Orthorhombic Sc3Hf2ZrRu6 from first principles

Sc3Hf2ZrRu6 was derived from ScZrRu2 (Fm-3m) by replacing 66.7% of the Zr by Hf in an ordered pattern.

Method
We optimised the atoms and lattice with plane-wave r2SCAN in our DFT code, keeping the symmetry. For comparison we relaxed it with PBEsol (our DFT code), the machine-learned potential PET-OMat-S and vdW-DF2 (VASP).

Computing times, on virtual CPUs of a shared Intel Xeon server
Method | k-points | One run
r2SCAN (our DFT code) | 7×7×7 | 2.7 min on 2 CPUs
PBEsol (our DFT code) | 7×7×7 | 2 min on 2 CPUs
vdW-DF2 (VASP) | 7×7×7 | not given
r2SCAN+rVV10 (our DFT code) | 7×7×7 | 2.8 min on 1 CPU
PET-OMat-S | n/a | under 1 s on 1 CPU
PBEsol+DMFT (w2dynamics) | 8×8×8 | not given
One run is the wall time to compute the 12-atom cell from scratch, at fixed geometry with those k-points, plus any analysis of its bands, orbitals and charges, which differs between methods. DMFT's k-points and times are for primitive cells, which can have fewer atoms, and one run covers its bands and all the iterations of its loop.

vdW-DF2 is the second nonlocal van der Waals functional, made for molecules. The density of states is a broadened average over interpolated bands, and can be 20% or more from the value at the Fermi level itself.

Properties
Property | r2SCAN | PBEsol | PET-OMat-S | vdW-DF2
Formation energy (eV/atom) | −0.758 | −0.665 | −0.681 | −0.776
Volume per atom (Å³) | 16.58 | 16.21 | 16.80 | 17.86
Bulk modulus (GPa) | n/a | 187 | 168 | n/a
Density of states within 0.4 eV of E_F (states/eV per atom) | 0.49 | 0.53 | n/a | 0.56
Shear modulus (GPa) | n/a | 88 | 78 | n/a
Debye temperature from elasticity (K) | n/a | 386 | 365 | n/a

It has no band gap in r2SCAN. Dynamical mean-field theory (PBEsol+DMFT in w2dynamics; U = 4.7 eV and J = 0.62 eV on Ru d) describes the paramagnet at 600 K. Such results depend on U and J. The paramagnet is a Fermi liquid. It has a mass enhancement of 1.1 and no large unscreened d moment.

Stability
At 0 K, r2SCAN finds no imaginary vibration at the zone centre.

Structure
The crystal is orthorhombic (Immm). Its primitive cell in POSCAR format:
Sc3Hf2ZrRu6
1.0
-3.2147 0 -3.2147
0 -6.4195 0
-3.2132 3.2098 6.4279
Sc Hf Zr Ru
3 2 1 6
Direct
0.0009 0.0009 0.0019
0.3333 0.3333 0.6667
0.6657 0.6657 0.3314
0.9998 0.4998 0.9997
0.6668 0.1668 0.3337
0.3333 0.8333 0.6667
0.5003 0.75 0.0005
0.8333 0.0841 0.6667
0.1664 0.4161 0.3328
0.5003 0.2506 0.0005
0.8333 0.5826 0.6667
0.1664 0.9167 0.3328